Crystal record: LaLuCu2O6 (R32)

LaLuCu2O6 was built from LaCuO3 (R-3c) by replacing 50% of the La by Lu in an ordered pattern.

The geometry is from r2SCAN (VASP, 520 eV cutoff) under symmetry constraints. Values from PBEsol (VASP), LDA+U (GPAW; U = 5.0 eV on Cu 3d) and the machine-learned potential SevenNet-0 follow a separate relaxation.

Computing times, on virtual CPUs of a shared Intel Xeon server
Method | k-points | One run
r2SCAN (VASP) | 7×7×7 | not given
PBEsol (VASP) | 7×7×7 | not given
LDA+U (GPAW) | 7×7×7 | 3.3 min on 4 CPUs
SCAN (GPAW) | 7×7×7 | 10 min on 8 CPUs
HSE06 (VASP) | 4×4×4 | not given
SevenNet-0 | n/a | under 1 s on 1 CPU
PBEsol+DMFT (w2dynamics) | 8×8×8 | not given
One run is the wall time to compute the 10-atom cell from scratch, at fixed geometry with those k-points, plus any analysis of its bands, orbitals and charges, which differs between methods. DMFT's k-points and times are for primitive cells, which can have fewer atoms, and one run covers its bands and all the iterations of its loop.

A machine-learned potential finds that this structure, once disturbed, distorts and gains at least 16 meV per atom. Optical values are for the mean permittivity over polarisations, from direct transitions, broadened by 0.1 eV or more, and lack excitons, local fields and phonons. They have a k-mesh of their own (14×14×14), which can leave them a few per cent off. Free electrons have Gaussian fillings of 0.2 eV here, and an assumed damping of 0.1 eV. In tests on known metals, the reflectance of orange or red light was typically 5 points off, but up to 30 in coloured ones such as copper and gold. In tests on known crystals, the index and extinction at 193 nm were typically 0.1 off, and at times 0.6.

data_LaLuCu2O6
_symmetry_space_group_name_H-M 'R32'
_symmetry_Int_Tables_number 155
_cell_length_a 5.448
_cell_length_b 5.448
_cell_length_c 12.845
_cell_angle_alpha 90
_cell_angle_beta 90
_cell_angle_gamma 120
loop_
_atom_site_label
_atom_site_fract_x
_atom_site_fract_y
_atom_site_fract_z
O1 0 0.4065 0
O2 0 0.5597 0.5
Cu1 0 0 0.2507
Lu1 0 0 0
La1 0 0 0.5

La has 3 O at 2.40 Å; Lu has 3 O at 2.21 Å; Cu has 6 O at 1.93 to 1.96 Å.

At 0 K, SevenNet-0 finds it unstable, with imaginary vibration at the zone centre (down to 152i cm⁻¹).

Property | Method and value
Formation energy (eV/atom) | r2SCAN gives −2.220, PBEsol gives −2.054, SevenNet-0 gives −1.995
Volume per atom (Å³) | r2SCAN gives 11.01, PBEsol gives 10.86, LDA+U gives 10.50, SevenNet-0 gives 11.24
Reflectance at 589 nm (%) | r2SCAN gives 40.5, PBEsol gives 41.1
Refractive index at 589 nm | r2SCAN gives 1.37, PBEsol gives 1.53
Extinction coefficient at 193 nm | r2SCAN gives 0.64, PBEsol gives 0.74

It has no band gap in r2SCAN. Dynamical mean-field theory (PBEsol+DMFT in w2dynamics; U = 9.4 eV and J = 0.98 eV on Cu d; a static U of 8 eV on O p; no 4f states) describes the paramagnet at 600 K. Such results depend on U and J, and some true Mott insulators stay metals. The paramagnet is a Fermi liquid. It has a mass enhancement of 1.3 and no large unscreened d moment.